Relaxed structures: Ag5CuSn2

The amount of Ge in Ag5CuSn2 was varied, by putting it in place of one Sn atom (site 1 of 2) in cells of 32 and 16 atoms. In each cell the atoms and the lattice relaxed.

Ge substituting for Sn (site 1 of 2) in Ag5CuSn2 (Pmm2), 12.5% Ge, relaxed in PBEsol (VASP):
{"group": "Imm2", "cell": {"a": 9.331, "b": 11.675, "c": 10.182}, "sites": [["Ag", "4c", 0.2474, 0, 0.6628], ["Ag", "4c", 0.2493, 0.5, 0.6611], ["Ag", "4d", 0, 0.126, 0.0776], ["Ag", "4d", 0, 0.1274, 0.5844], ["Ag", "4d", 0, 0.3709, 0.0789], ["Ag", "4d", 0, 0.3714, 0.5767], ["Ag", "8e", 0.246, 0.1252, 0.916], ["Ag", "8e", 0.2493, 0.1284, 0.4189], ["Cu", "4d", 0, 0.2455, 0.8353], ["Cu", "4d", 0, 0.25, 0.3366], ["Ge", "2a", 0, 0, 0.8351], ["Sn", "2a", 0, 0, 0.335], ["Sn", "2b", 0, 0.5, 0.3316], ["Sn", "2b", 0, 0.5, 0.8329], ["Sn", "8e", 0.2498, 0.2496, 0.1748]]}

Ge substituting for Sn (site 1 of 2) in Ag5CuSn2 (Pmm2), 12.5% Ge, relaxed in PBE (SIESTA):
{"group": "Imm2", "cell": {"a": 9.602, "b": 11.986, "c": 10.456}, "sites": [["Ag", "4c", 0.2477, 0, 0.6609], ["Ag", "4c", 0.2491, 0.5, 0.6591], ["Ag", "4d", 0, 0.1256, 0.0762], ["Ag", "4d", 0, 0.1271, 0.5847], ["Ag", "4d", 0, 0.3707, 0.0789], ["Ag", "4d", 0, 0.3713, 0.5768], ["Ag", "8e", 0.246, 0.1253, 0.9158], ["Ag", "8e", 0.2492, 0.1285, 0.4193], ["Cu", "4d", 0, 0.2463, 0.8379], ["Cu", "4d", 0, 0.2499, 0.3397], ["Ge", "2a", 0, 0, 0.8329], ["Sn", "2a", 0, 0, 0.3335], ["Sn", "2b", 0, 0.5, 0.3308], ["Sn", "2b", 0, 0.5, 0.8321], ["Sn", "8e", 0.2496, 0.2492, 0.1755]]}

Ge substituting for Sn (site 1 of 2) in Ag5CuSn2 (Pmm2), 25% Ge, relaxed in PBEsol (VASP):
{"group": "Fmm2", "cell": {"a": 9.325, "b": 11.585, "c": 10.166}, "sites": [["Ag", "8c", 0, 0.1253, 0.0777], ["Ag", "8c", 0, 0.1291, 0.5806], ["Ag", "8d", 0.2454, 0, 0.6638], ["Ag", "16e", 0.2466, 0.1261, 0.9171], ["Cu", "8c", 0, 0.2456, 0.8346], ["Ge", "4a", 0, 0, 0.8348], ["Sn", "4a", 0, 0, 0.3339], ["Sn", "8b", 0.25, 0.25, 0.1748]]}

Ge substituting for Sn (site 1 of 2) in Ag5CuSn2 (Pmm2), 25% Ge, relaxed in PBE (SIESTA):
{"group": "Fmm2", "cell": {"a": 9.609, "b": 11.893, "c": 10.422}, "sites": [["Ag", "8c", 0, 0.125, 0.0771], ["Ag", "8c", 0, 0.1291, 0.5807], ["Ag", "8d", 0.2453, 0, 0.6622], ["Ag", "16e", 0.2463, 0.126, 0.9174], ["Cu", "8c", 0, 0.2461, 0.8372], ["Ge", "4a", 0, 0, 0.8322], ["Sn", "4a", 0, 0, 0.3327], ["Sn", "8b", 0.25, 0.25, 0.1756]]}
